Relaxed structures: SrNiCu2

One point defect at a time was put into SrNiCu2: Ni vacancy; Cu vacancy (site 2 of 2). The perfect cell has 32 atoms. Its lattice was held, and the atoms relaxed.

A neutral Ni vacancy in SrNiCu2 (R3m), 32-atom cell, relaxed in r2SCAN:
{"group": "R3m", "cell": {"a": 8.27, "c": 30.873}, "sites": [["Cu", "3a", 0, 0, 0.2492], ["Cu", "3a", 0, 0, 0.4058], ["Cu", "3a", 0, 0, 0.7566], ["Cu", "3a", 0, 0, 0.9096], ["Cu", "9b", 0.0001, 0.5, 0.2522], ["Cu", "9b", 0.0026, 0.5013, 0.7493], ["Cu", "9b", 0.0066, 0.5033, 0.4058], ["Cu", "9b", 0.1668, 0.3336, 0.2392], ["Ni", "3a", 0, 0, 0.5926], ["Ni", "9b", 0.0025, 0.5013, 0.0932], ["Ni", "9b", 0.167, 0.3341, 0.9263], ["Sr", "3a", 0, 0, 0.0061], ["Sr", "3a", 0, 0, 0.4995], ["Sr", "9b", 0.0001, 0.5001, 0.9997], ["Sr", "9b", 0.0053, 0.5026, 0.5002]]}

A neutral Ni vacancy in SrNiCu2 (R3m), 32-atom cell, relaxed in PBEsol:
{"group": "R3m", "cell": {"a": 8.229, "c": 30.433}, "sites": [["Cu", "3a", 0, 0, 0.2495], ["Cu", "3a", 0, 0, 0.4056], ["Cu", "3a", 0, 0, 0.7567], ["Cu", "3a", 0, 0, 0.9089], ["Cu", "9b", 0.0001, 0.5001, 0.2521], ["Cu", "9b", 0.0037, 0.5018, 0.7492], ["Cu", "9b", 0.0065, 0.5033, 0.4054], ["Cu", "9b", 0.1668, 0.3336, 0.2388], ["Ni", "3a", 0, 0, 0.5932], ["Ni", "9b", 0.0027, 0.5013, 0.0937], ["Ni", "9b", 0.167, 0.334, 0.9268], ["Sr", "3a", 0, 0, 0.0056], ["Sr", "3a", 0, 0, 0.4997], ["Sr", "9b", 0.0001, 0.5001, 0.9998], ["Sr", "9b", 0.0045, 0.5022, 0.5002]]}

A neutral Cu vacancy (site 2 of 2) in SrNiCu2 (R3m), 32-atom cell, relaxed in r2SCAN:
{"group": "R3m", "cell": {"a": 8.27, "c": 30.873}, "sites": [["Cu", "3a", 0, 0, 0.2534], ["Cu", "3a", 0, 0, 0.7502], ["Cu", "3a", 0, 0, 0.9066], ["Cu", "9b", 0.1667, 0.3334, 0.5851], ["Cu", "9b", 0.1667, 0.3334, 0.24], ["Cu", "9b", 0.1678, 0.3356, 0.7397], ["Cu", "9b", 0.1698, 0.3396, 0.0864], ["Ni", "3a", 0, 0, 0.0921], ["Ni", "3a", 0, 0, 0.5906], ["Ni", "9b", 0.1668, 0.3336, 0.9268], ["Ni", "9b", 0.1686, 0.3371, 0.4274], ["Sr", "3a", 0, 0, 0.4933], ["Sr", "3a", 0, 0, 0.9996], ["Sr", "9b", 0.0001, 0.5, 0.0007], ["Sr", "9b", 0.0007, 0.5004, 0.5001]]}

A neutral Cu vacancy (site 2 of 2) in SrNiCu2 (R3m), 32-atom cell, relaxed in PBEsol:
{"group": "R3m", "cell": {"a": 8.229, "c": 30.433}, "sites": [["Cu", "3a", 0, 0, 0.2529], ["Cu", "3a", 0, 0, 0.7499], ["Cu", "3a", 0, 0, 0.9061], ["Cu", "9b", 0.1667, 0.3334, 0.2395], ["Cu", "9b", 0.1667, 0.3334, 0.585], ["Cu", "9b", 0.1678, 0.3356, 0.7393], ["Cu", "9b", 0.1702, 0.3404, 0.0862], ["Ni", "3a", 0, 0, 0.0925], ["Ni", "3a", 0, 0, 0.5912], ["Ni", "9b", 0.1668, 0.3335, 0.9273], ["Ni", "9b", 0.1686, 0.3371, 0.4279], ["Sr", "3a", 0, 0, 0.4937], ["Sr", "3a", 0, 0, 0.9997], ["Sr", "9b", 0.0006, 0.5003, 0.5001], ["Sr", "9b", 0.0006, 0.5003, 0.0008]]}
